NiCu5Al4 (P3m1)

The starting structure is that of Al (P6_3/mmc), with 1/2 of the Al replaced by Cu and 1/10 of the Al replaced by Ni in one ordered arrangement.

We optimised the atoms and lattice with plane-wave PBEsol in our DFT code, keeping the symmetry. We then ran the hybrid HSE06 (our DFT code) and the hybrid HSE12s (our DFT code) on the result. For comparison we relaxed it with the machine-learned potential PET-OMat-S.

Computing times, on virtual CPUs of a shared AMD EPYC server
Method | k-points | One run
PBEsol (our DFT code) | 13×13×2 | 37 s on 1 CPU
r2SCAN (GPAW) | 13×13×2 | not given
r2SCAN-L (VASP) | 13×13×2 | not given
HSE06 (our DFT code) | 12×12×2 | 59 s on 6 CPUs
HSE12s (our DFT code) | 12×12×2 | 68 s on 6 CPUs
PET-OMat-S | n/a | under 1 s on 1 CPU
One run is the wall time to compute the 10-atom cell from scratch, at fixed geometry with those k-points, plus any analysis of its bands, orbitals and charges, which differs between methods.

The properties listed below are for a state with no moment on Ni. HSE06 tends to make a metal's bands too wide and its moments too large, so a GGA is often nearer to measurement. HSE12s tends to make a metal's bands too wide and its moments too large, so a GGA is often nearer to measurement. HSE12s is a refit of the screened hybrid HSE06, with more exact exchange of half the range. The density of states is a broadened average over interpolated bands, and can be 20% or more from the value at the Fermi level itself. The k-mesh alone can make changes of about 3% in the density of states, so its trend here is hardly resolved.

The crystal is trigonal (P3m1). Its primitive cell in extended XYZ format, in Å:
10
Lattice="2.6566 0 0 -1.3283 2.3006 0 0 0 21.1557" pbc="T T T"
Al 0 0 2.754
Al 0 0 7.738
Al 1.328 0.767 5.241
Al 0 0 11.932
Ni 0 0 15.915
Cu 1.328 0.767 0.687
Cu 1.328 0.767 9.86
Cu 1.328 0.767 13.956
Cu 0 0 19.84
Cu 1.328 0.767 17.855

Property | Method and value
Formation energy (eV/atom) | PBEsol gives 0.021, PET-OMat-S gives 0.000
Bulk modulus (GPa) | PBEsol gives 122, PET-OMat-S gives 111
Density of states within 0.4 eV of E_F (states/eV per atom) | PBEsol gives 0.50, HSE06 gives 0.33, HSE12s gives 0.32
Shear modulus (GPa) | PBEsol gives 46, PET-OMat-S gives 30

At 0 K, PBEsol finds no imaginary vibration at the zone centre. In PBEsol it is unstable against its elements.